Crystal record: LiSe8 (P-1)

LiSe8 was built from LiO8 (P1) by replacing O by Se.

Our DFT code relaxed the cell in rVV10, with our DFT code's soft PAW datasets, plane waves to 420 eV, Gaussian smearing of 0.1 eV. That geometry also served for the hybrid HISS (our DFT code). A copy was also relaxed with the hybrid HSE06+D3(BJ) (our DFT code).

Computing times, on virtual CPUs of a shared AMD EPYC server
Method | k-points | One run
rVV10 (our DFT code) | 6×5×5 | 1.8 min on 1 CPU
r2SCAN+D3(BJ) (our DFT code) | 6×5×5 | 83 s on 1 CPU
HISS (our DFT code) | 6×5×5 | 3.1 min on 8 CPUs
HSE06+D3(BJ) (our DFT code) | 6×5×5 | 3 min on 6 CPUs
HSE06+D3(BJ) (VASP) | 6×6×6 | not given
One run is the wall time to compute the 9-atom cell from scratch, at fixed geometry with those k-points, plus any analysis of its bands, orbitals and charges, which differs between methods. HSE06+D3(BJ) (VASP) takes its exact exchange from every second k-point along each axis.

The cell's proportions changed by 27% as it relaxed. HSE06+D3(BJ) (our DFT code): In tests on layered crystals, this functional made a layer's own lattice about 1% too small, and put the layers about 3% too close. HSE06+D3(BJ) tends to make a metal's bands too wide and its moments too large, so a GGA is often nearer to measurement. HISS tends to make a metal's bands too wide and its moments too large, so a GGA is often nearer to measurement. HISS is a doubly range-separated hybrid on PBE, with exact exchange only at middle range. The density of states is a broadened average over interpolated bands, and can be 20% or more from the value at the Fermi level itself. The geometry comes from the rVV10 functional, which tends to make lattice constants too large, by up to about 3%.

Property | Method and value
Formation energy (eV/atom) | rVV10 gives −0.087, HSE06+D3(BJ) gives −0.059
Volume per atom (Å³) | rVV10 gives 26.55, HSE06+D3(BJ) gives 24.00
Bulk modulus (GPa) | rVV10 gives 20
Density of states at E_F (states/eV per atom) | rVV10 gives 0.24, HSE06+D3(BJ) gives 0.13, HISS gives 0.17
Shear modulus (GPa) | rVV10 gives 7

It has no band gap in rVV10, and the states at the Fermi level are mainly Se p. It has none in HISS or HSE06+D3(BJ) either. BEEF-vdW in the program VASP has no result, as it relaxes the crystal to another structure.

At 0 K, rVV10 finds no imaginary vibration at the zone centre.

data_LiSe8
_symmetry_space_group_name_H-M 'P-1'
_symmetry_Int_Tables_number 2
_cell_length_a 5.477
_cell_length_b 7.183
_cell_length_c 7.397
_cell_angle_alpha 62.78
_cell_angle_beta 70.05
_cell_angle_gamma 71.78
loop_
_atom_site_label
_atom_site_fract_x
_atom_site_fract_y
_atom_site_fract_z
Li1 0.5 0 0.5
Se1 0.1919 0.7226 0.2219
Se2 0.7757 0.28 0.1969
Se3 0.2457 0.2758 0.6683
Se4 0.2095 0.1286 0.1781